Relaxed structures: Ta3Nb2C5

A uniaxial stress strained Ta3Nb2C5 along [010]. Positive strain is tensile. Indices refer to the conventional cell of the ordered crystal (C2/m). On the cubic axes of the simpler crystal in which Nb and Ta aren't told apart, [010] is of the type <110>. The atoms and the rest of the lattice relaxed, so that the only stress is the imposed one.

Ta3Nb2C5 (C2/m), relaxed in r2SCAN (VASP):
{"group": "C2/m", "cell": {"a": 10.503, "b": 3.161, "c": 7.75, "beta": 119.53}, "sites": [["C", "2a", 0, 0, 0], ["C", "4i", 0.0969, 0.5, 0.3989], ["C", "4i", 0.1991, 0, 0.8021], ["Nb", "4i", 0.2017, 0, 0.3043], ["Ta", "2c", 0, 0, 0.5], ["Ta", "4i", 0.0984, 0.5, 0.9004]]}

Ta3Nb2C5 (C2/m), -1% uniaxial strain along [010], relaxed in r2SCAN (VASP):
{"group": "C2/m", "cell": {"a": 10.536, "b": 3.129, "c": 7.772, "beta": 119.66}, "sites": [["C", "2a", 0, 0, 0], ["C", "4i", 0.0969, 0.5, 0.3988], ["C", "4i", 0.1991, 0, 0.802], ["Nb", "4i", 0.2017, 0, 0.3044], ["Ta", "2c", 0, 0, 0.5], ["Ta", "4i", 0.0984, 0.5, 0.9005]]}

Ta3Nb2C5 (C2/m), -1% uniaxial strain along [010], relaxed in LDA (VASP):
{"group": "C2/m", "cell": {"a": 10.426, "b": 3.097, "c": 7.693, "beta": 119.69}, "sites": [["C", "2a", 0, 0, 0], ["C", "4i", 0.098, 0.5, 0.3994], ["C", "4i", 0.1994, 0, 0.8013], ["Nb", "4i", 0.201, 0, 0.3027], ["Ta", "2c", 0, 0, 0.5], ["Ta", "4i", 0.099, 0.5, 0.9006]]}

Ta3Nb2C5 (C2/m), +1% uniaxial strain along [010], relaxed in r2SCAN (VASP):
{"group": "C2/m", "cell": {"a": 10.471, "b": 3.192, "c": 7.729, "beta": 119.41}, "sites": [["C", "2a", 0, 0, 0], ["C", "4i", 0.0969, 0.5, 0.3989], ["C", "4i", 0.1991, 0, 0.8021], ["Nb", "4i", 0.2016, 0, 0.3042], ["Ta", "2c", 0, 0, 0.5], ["Ta", "4i", 0.0984, 0.5, 0.9004]]}

Ta3Nb2C5 (C2/m), +1% uniaxial strain along [010], relaxed in LDA (VASP):
{"group": "C2/m", "cell": {"a": 10.355, "b": 3.16, "c": 7.647, "beta": 119.38}, "sites": [["C", "2a", 0, 0, 0], ["C", "4i", 0.098, 0.5, 0.3994], ["C", "4i", 0.1993, 0, 0.8014], ["Nb", "4i", 0.201, 0, 0.3026], ["Ta", "2c", 0, 0, 0.5], ["Ta", "4i", 0.099, 0.5, 0.9005]]}

Ta3Nb2C5 (C2/m), +2% uniaxial strain along [010], relaxed in r2SCAN (VASP):
{"group": "C2/m", "cell": {"a": 10.439, "b": 3.224, "c": 7.708, "beta": 119.31}, "sites": [["C", "2a", 0, 0, 0], ["C", "4i", 0.0969, 0.5, 0.399], ["C", "4i", 0.199, 0, 0.8021], ["Nb", "4i", 0.2014, 0, 0.3041], ["Ta", "2c", 0, 0, 0.5], ["Ta", "4i", 0.0984, 0.5, 0.9004]]}

Ta3Nb2C5 (C2/m), +2% uniaxial strain along [010], relaxed in LDA (VASP):
{"group": "C2/m", "cell": {"a": 10.321, "b": 3.191, "c": 7.625, "beta": 119.24}, "sites": [["C", "2a", 0, 0, 0], ["C", "4i", 0.0979, 0.5, 0.3995], ["C", "4i", 0.1993, 0, 0.8014], ["Nb", "4i", 0.2009, 0, 0.3025], ["Ta", "2c", 0, 0, 0.5], ["Ta", "4i", 0.099, 0.5, 0.9004]]}

Ta3Nb2C5 (C2/m), +2% uniaxial strain along [010], other dimensions held, relaxed in r2SCAN (VASP):
{"group": "C2/m", "cell": {"a": 10.501, "b": 3.224, "c": 7.749, "beta": 119.53}, "sites": [["C", "2a", 0, 0, 0], ["C", "4i", 0.0968, 0.5, 0.399], ["C", "4i", 0.199, 0, 0.8022], ["Nb", "4i", 0.2014, 0, 0.3044], ["Ta", "2c", 0, 0, 0.5], ["Ta", "4i", 0.0982, 0.5, 0.9005]]}

Ta3Nb2C5 (C2/m), +2% uniaxial strain along [010], other dimensions held, relaxed in LDA (VASP):
{"group": "C2/m", "cell": {"a": 10.39, "b": 3.191, "c": 7.669, "beta": 119.53}, "sites": [["C", "2a", 0, 0, 0], ["C", "4i", 0.0978, 0.5, 0.3995], ["C", "4i", 0.1993, 0, 0.8015], ["Nb", "4i", 0.2009, 0, 0.3027], ["Ta", "2c", 0, 0, 0.5], ["Ta", "4i", 0.0989, 0.5, 0.9005]]}
